Relaxed structures: CdZnS2

In CdZnS2, a fraction x of the S atoms was replaced by Se. Every composition used one cell of 8 atoms with 4 of these sites, and the atoms and the lattice relaxed.

Cd2Zn2SeS3 (Fmm2), relaxed in PBE (VASP):
{"group": "Fmm2", "cell": {"a": 8.071, "b": 8.125, "c": 11.63}, "sites": [["Cd", "8d", 0.243, 0, 0.0034], ["S", "4a", 0, 0, 0.8618], ["S", "8b", 0.25, 0.25, 0.1372], ["Se", "4a", 0, 0, 0.3625], ["Zn", "8c", 0, 0.2413, 0.7472]]}

CdZnSeS (I212121), relaxed in PBE (VASP):
{"group": "I2_12_12_1", "cell": {"a": 5.792, "b": 5.803, "c": 11.761}, "sites": [["Cd", "4a", 0.2358, 0, 0.75], ["S", "4c", 0, 0.25, 0.8876], ["Se", "4c", 0, 0.25, 0.387], ["Zn", "4b", 0.25, 0.4823, 0]]}

Cd2Zn2Se3S (Fmm2), relaxed in PBE (VASP):
{"group": "Fmm2", "cell": {"a": 8.277, "b": 8.323, "c": 11.904}, "sites": [["Cd", "8c", 0, 0.243, 0.5033], ["S", "4a", 0, 0, 0.637], ["Se", "4a", 0, 0, 0.1365], ["Se", "8b", 0.25, 0.25, 0.3628], ["Zn", "8d", 0.2409, 0, 0.7471]]}
